Trigonal YNbTe2 from first principles

YNbTe2 was derived from ScNbTe2 (P-3m1; itself made from ZrTe by substitution) by replacing Sc by Bi, then replacing Bi by Y.

We optimised the atoms and lattice with plane-wave PBE in VASP, keeping the symmetry.

Computing times, on virtual CPUs of a shared server
Method | k-points | One run
PBE (VASP) | 12×12×4 | 2.3 min on 1 CPU
One run is the wall time to compute the 4-atom cell from scratch, at fixed geometry with those k-points, plus any analysis of its bands, orbitals and charges, which differs between methods.

The cell's proportions changed by 35% as it relaxed. A machine-learned potential finds that this structure, once disturbed, distorts and gains at least 78 meV per atom. The density of states is a broadened average over interpolated bands, and can be 20% or more from the value at the Fermi level itself. The Fermi velocity is from interpolated bands, which at times puts it 10 to 20% too low.

Property | PBE
Formation energy (eV/atom) | −0.669
Volume per atom (Å³) | 24.92
Density of states at E_F (states/eV per atom) | 0.52
Mean Fermi velocity (10⁵ m/s) | 2.9

It has no band gap in PBE, and the states at the Fermi level are mainly Nb d and Y d. The machine-learned potential MACE-MPA-0 has no result, as it relaxes the crystal to another structure.

data_YNbTe2
_symmetry_space_group_name_H-M 'P-3m1'
_symmetry_Int_Tables_number 164
_cell_length_a 3.803
_cell_length_b 3.803
_cell_length_c 7.958
_cell_angle_alpha 90
_cell_angle_beta 90
_cell_angle_gamma 120
loop_
_atom_site_label
_atom_site_fract_x
_atom_site_fract_y
_atom_site_fract_z
Y1 0 0 0.5
Nb1 0 0 0
Te1 0.3333 0.6667 0.2288